Relaxed structures: Y3ScIn4N8

One point defect at a time was put into Y3ScIn4N8: N vacancy (next to 4 In and 2 Y); O interstitial. The perfect cell has 32 atoms. Its lattice was held, and the atoms relaxed.

A neutral N vacancy (next to 4 In and 2 Y) in Y3ScIn4N8 (Cm), 32-atom cell, relaxed in r2SCAN:
31
Lattice="-0.523 -3.365 5.771 0.523 -3.365 -5.771 10.9027 1.6825 -0.0278" pbc="T T T"
N 10.006 -1.686 -3.918
In 3.062 -3.364 -3.693
N 7.082 -3.364 -3.301
Sc 0.328 -5.03 -2.893
Sc 0.335 -1.7 -2.888
N 4.275 -1.668 -2.449
Y 8.41 -1.683 -2.169
N 1.52 -3.364 -1.917
In 5.599 -3.366 -1.449
In 5.547 0 -1.388
N 9.724 -3.363 -1.15
N 9.716 -0.001 -1.149
In 2.722 -5.001 -0.79
In 2.726 -1.728 -0.789
N 6.878 -5.027 -0.34
N 6.882 -1.704 -0.341
In 10.89 -1.681 -0.024
In 0.019 -0.001 -0.006
N 3.974 -3.365 0.331
Y 8.173 -3.365 0.722
Y 8.15 -0.001 0.715
N 1.239 -5.008 1.041
N 1.241 -1.72 1.039
Y 5.237 -5.019 1.458
Y 5.238 -1.712 1.46
N 9.463 -1.679 1.856
In 2.473 -3.365 2.169
N 6.543 -3.366 2.485
N 3.751 -1.699 3.321
Y 7.898 -1.682 3.603
N 0.993 -3.366 3.936

A neutral N vacancy (next to 4 In and 2 Y) in Y3ScIn4N8 (Cm), 32-atom cell, relaxed in PBEsol:
31
Lattice="-0.5222 -3.3524 5.7433 0.5222 -3.3524 -5.7433 10.8415 1.6762 -0.0317" pbc="T T T"
N 9.947 -1.678 -3.893
In 3.05 -3.352 -3.684
N 7.048 -3.351 -3.295
Sc 0.327 -5.01 -2.876
Sc 0.331 -1.693 -2.873
N 4.255 -1.664 -2.439
Y 8.364 -1.676 -2.163
N 1.507 -3.352 -1.916
In 5.579 -3.353 -1.444
In 5.531 0 -1.384
N 9.66 -3.351 -1.155
N 9.654 -0.001 -1.153
In 2.705 -4.982 -0.788
In 2.708 -1.722 -0.787
N 6.845 -5.013 -0.33
N 6.849 -1.692 -0.332
In 10.816 -1.675 -0.028
In 0.006 -0.001 -0.005
N 3.96 -3.352 0.334
Y 8.128 -3.352 0.718
Y 8.107 -0.001 0.713
N 1.23 -4.989 1.033
N 1.231 -1.713 1.032
Y 5.21 -4.998 1.448
Y 5.211 -1.707 1.45
N 9.405 -1.676 1.852
In 2.461 -3.352 2.157
N 6.509 -3.353 2.462
N 3.733 -1.691 3.304
Y 7.852 -1.676 3.581
N 0.978 -3.353 3.912

A neutral N vacancy (next to 4 In and 2 Y) in Y3ScIn4N8 (Cm), 32-atom cell, relaxed in r2SCAN+rVV10:
31
Lattice="-0.5219 -3.3577 5.7588 0.5219 -3.3577 -5.7588 10.8728 1.6789 -0.0284" pbc="T T T"
N 9.98 -1.682 -3.911
In 3.053 -3.357 -3.683
N 7.062 -3.357 -3.295
Sc 0.329 -5.02 -2.886
Sc 0.335 -1.695 -2.882
N 4.261 -1.665 -2.446
Y 8.387 -1.679 -2.166
N 1.516 -3.357 -1.909
In 5.582 -3.359 -1.448
In 5.534 0 -1.388
N 9.699 -3.356 -1.147
N 9.691 -0.001 -1.146
In 2.716 -4.993 -0.786
In 2.72 -1.721 -0.784
N 6.856 -5.017 -0.341
N 6.859 -1.699 -0.343
In 10.863 -1.677 -0.027
In 0.018 -0.001 -0.005
N 3.962 -3.358 0.328
Y 8.151 -3.357 0.72
Y 8.13 -0.001 0.713
N 1.238 -4.999 1.042
N 1.24 -1.714 1.04
Y 5.22 -5.01 1.45
Y 5.221 -1.706 1.452
N 9.44 -1.676 1.852
In 2.467 -3.358 2.165
N 6.524 -3.359 2.479
N 3.738 -1.695 3.312
Y 7.874 -1.679 3.593
N 0.99 -3.359 3.93

A neutral O interstitial in Y3ScIn4N8 (Cm), 32-atom cell, relaxed in r2SCAN:
33
Lattice="-0.523 -3.365 5.771 0.523 -3.365 -5.771 10.9027 1.6825 -0.0278" pbc="T T T"
N 10.056 -1.685 -3.907
In 2.978 -3.452 -3.674
N 7.173 -3.394 -3.278
Sc 0.396 -1.692 -2.87
Sc 0.35 -5.038 -2.808
N 3.798 -1.683 -2.778
O 5.124 -1.681 -2.224
Y 8.434 -1.679 -2.161
N 1.488 -3.388 -1.847
In 5.758 -3.506 -1.358
N 9.736 -3.365 -1.148
N 9.772 0 -1.126
In 2.805 -5.048 -0.757
In 2.748 -1.682 -0.764
N 6.947 -5.049 -0.293
N 7.013 -1.68 -0.291
In 0.037 -6.71 -0.013
In 0.033 -3.385 -0.02
N 4.055 -3.347 0.234
N 4.055 -0.018 0.237
Y 8.246 -3.354 0.75
Y 8.258 -0.011 0.755
N 1.243 -5.045 1.033
N 1.307 -1.682 1.057
Y 5.249 -5.048 1.427
Y 5.309 -1.682 1.394
N 9.537 -1.68 1.862
In 2.447 -3.28 2.099
N 6.651 -3.337 2.491
N 3.808 -1.683 3.275
Y 7.978 -1.689 3.589
N 0.967 -3.34 3.927
In 5.234 -3.226 4.418

A neutral O interstitial in Y3ScIn4N8 (Cm), 32-atom cell, relaxed in PBEsol:
33
Lattice="-0.5222 -3.3524 5.7433 0.5222 -3.3524 -5.7433 10.8415 1.6762 -0.0317" pbc="T T T"
N 9.996 -1.679 -3.883
In 2.965 -3.439 -3.655
N 7.139 -3.381 -3.275
Sc 0.395 -1.686 -2.852
Sc 0.348 -5.019 -2.792
N 3.782 -1.677 -2.753
O 5.105 -1.675 -2.234
Y 8.388 -1.672 -2.157
N 1.469 -3.374 -1.842
In 5.743 -3.493 -1.352
N 9.67 -3.351 -1.154
N 9.706 -0.001 -1.133
In 2.787 -5.029 -0.752
In 2.725 -1.675 -0.755
N 6.927 -5.03 -0.281
N 6.981 -1.674 -0.289
In 0.022 -6.684 -0.011
In 0.018 -3.372 -0.019
N 4.039 -3.333 0.233
N 4.039 -0.019 0.236
Y 8.203 -3.341 0.746
Y 8.214 -0.011 0.75
N 1.231 -5.026 1.029
N 1.29 -1.676 1.052
Y 5.223 -5.029 1.4
Y 5.278 -1.676 1.385
N 9.478 -1.672 1.858
In 2.435 -3.268 2.091
N 6.618 -3.324 2.466
N 3.788 -1.677 3.26
Y 7.931 -1.683 3.568
N 0.949 -3.328 3.904
In 5.219 -3.213 4.397

A neutral O interstitial in Y3ScIn4N8 (Cm), 32-atom cell, relaxed in r2SCAN+rVV10:
33
Lattice="-0.5219 -3.3577 5.7588 0.5219 -3.3577 -5.7588 10.8728 1.6789 -0.0284" pbc="T T T"
N 10.03 -1.681 -3.898
In 2.971 -3.446 -3.669
N 7.152 -3.386 -3.271
Sc 0.397 -1.688 -2.864
Sc 0.351 -5.027 -2.806
N 3.791 -1.679 -2.778
O 5.112 -1.678 -2.212
Y 8.411 -1.675 -2.157
N 1.486 -3.38 -1.843
In 5.742 -3.5 -1.355
N 9.71 -3.357 -1.145
N 9.746 0 -1.125
In 2.795 -5.037 -0.755
In 2.741 -1.678 -0.766
N 6.929 -5.038 -0.29
N 6.993 -1.677 -0.29
In 0.037 -6.696 -0.013
In 0.033 -3.377 -0.02
N 4.041 -3.339 0.232
N 4.041 -0.018 0.235
Y 8.224 -3.348 0.748
Y 8.236 -0.01 0.753
N 1.241 -5.035 1.032
N 1.299 -1.678 1.053
Y 5.231 -5.037 1.427
Y 5.293 -1.679 1.39
N 9.513 -1.676 1.859
In 2.443 -3.272 2.093
N 6.63 -3.33 2.485
N 3.796 -1.68 3.268
Y 7.956 -1.686 3.582
N 0.966 -3.333 3.918
In 5.218 -3.216 4.409
